Relaxed structures: AuAg

The outermost plane of Ag on both faces of a (11-20) film of AuAg was replaced by Mg, Zn or Hg. The film has 12 atoms in its cell. They relaxed, at the in-plane lattice that an earlier step gave it.

A (11-20) film of AuAg, about 9 Å thick ({110} on the underlying cubic axes), relaxed in PBEsol (VASP):
12
Lattice="4.9586 -0.0224 0 -1.6523 4.708 0 0 0 20.1647" pbc="T T F"
Ag 2.479 -0.011 6.515
Au -0.826 2.354 6.627
Au 0 0 7.825
Ag 1.653 2.343 7.879
Ag 2.479 -0.011 9.358
Au -0.826 2.354 9.432
Au 0 0 10.733
Ag 1.653 2.343 10.807
Ag 2.479 -0.011 12.286
Au -0.826 2.354 12.34
Au 0 0 13.538
Ag 1.653 2.343 13.65

A (11-20) film of AuAg, about 9 Å thick ({110} on the underlying cubic axes), with Mg for the outermost Ag, relaxed in PBEsol (VASP):
12
Lattice="4.9586 -0.0224 0 -1.6523 4.708 0 0 0 20.1346" pbc="T T F"
Mg 2.479 -0.011 6.47
Au -0.826 2.354 6.616
Au 0 0 7.754
Ag 1.653 2.343 7.882
Ag 2.479 -0.011 9.339
Au -0.826 2.354 9.446
Au 0 0 10.688
Ag 1.653 2.343 10.796
Ag 2.479 -0.011 12.253
Au -0.826 2.354 12.38
Au 0 0 13.519
Mg 1.653 2.343 13.664

A (11-20) film of AuAg, about 9 Å thick ({110} on the underlying cubic axes), with Zn for the outermost Ag, relaxed in PBEsol (VASP):
12
Lattice="4.9586 -0.0224 0 -1.6523 4.708 0 0 0 20.1346" pbc="T T F"
Au -0.826 2.354 6.617
Zn 2.479 -0.011 6.711
Au 0 0 7.738
Ag 1.653 2.343 7.845
Ag 2.479 -0.011 9.38
Au -0.826 2.354 9.439
Au 0 0 10.696
Ag 1.653 2.343 10.755
Ag 2.479 -0.011 12.289
Au -0.826 2.354 12.396
Zn 1.653 2.343 13.424
Au 0 0 13.518

A (11-20) film of AuAg, about 9 Å thick ({110} on the underlying cubic axes), with Hg for the outermost Ag, relaxed in PBEsol (VASP):
12
Lattice="4.9586 -0.0224 0 -1.6523 4.708 0 0 0 20.1346" pbc="T T F"
Hg 2.479 -0.011 6.323
Au -0.826 2.354 6.604
Au 0 0 7.84
Ag 1.653 2.343 7.877
Ag 2.479 -0.011 9.373
Au -0.826 2.354 9.415
Au 0 0 10.719
Ag 1.653 2.343 10.762
Ag 2.479 -0.011 12.257
Au -0.826 2.354 12.294
Au 0 0 13.53
Hg 1.653 2.343 13.811
